Crystal record: CuInBr4 (P3m1)

CuInBr4 was derived from AgInBr4 (P3m1; itself made from CdBr2 by substitution) by replacing Ag by Cu.

We optimised the atoms and lattice with plane-wave PBE+D3(BJ) in VASP, keeping the symmetry. For comparison we relaxed it with LDA (our DFT code).

Computing times, on virtual CPUs of a shared Intel Xeon (Granite Rapids) server
Method | k-points | One run
PBE+D3(BJ) (VASP) | 11×11×3 | not given
LDA (our DFT code) | 11×11×3 | 74 s on 1 CPU
r2SCAN+D4 (our DFT code) | 11×11×3 | 99 s on 2 CPUs
One run is the wall time to compute the 6-atom cell from scratch, at fixed geometry with those k-points, plus any analysis of its bands, orbitals and charges, which differs between methods.

A machine-learned potential finds that this structure, once disturbed, distorts and gains at least 49 meV per atom. The density of states is a broadened average over interpolated bands, and can be 20% or more from the value at the Fermi level itself. PBE+D3(BJ) often misses the gap of magnetic compounds like this one. The formation energy's elemental references include the Br2 molecule. The spins were started parallel, and another order may lie lower.

The crystal is trigonal (P3m1). Its primitive cell in POSCAR format:
CuInBr4
1.0
3.877 0 0
-1.9385 3.3575 0
0 0 11.9314
Br Cu In
4 1 1
Direct
0.3333 0.6667 0.7602
0.3333 0.6667 0.2257
0.6667 0.3333 0.9914
0 0 0.5226
0 0 0.8759
0.6667 0.3333 0.3742

Property | Method and value
Formation energy (eV/atom) | PBE+D3(BJ) gives −0.611, LDA gives −0.697
Spin moment per atom (μB) | PBE+D3(BJ) gives 0.09, LDA gives 0.02
Volume per atom (Å³) | PBE+D3(BJ) gives 25.89, LDA gives 23.84
Density of states at E_F (states/eV per atom) | PBE+D3(BJ) gives 0.98, LDA gives 0.92

It has no band gap in PBE+D3(BJ), and the states at the Fermi level are mainly Br p and Cu d.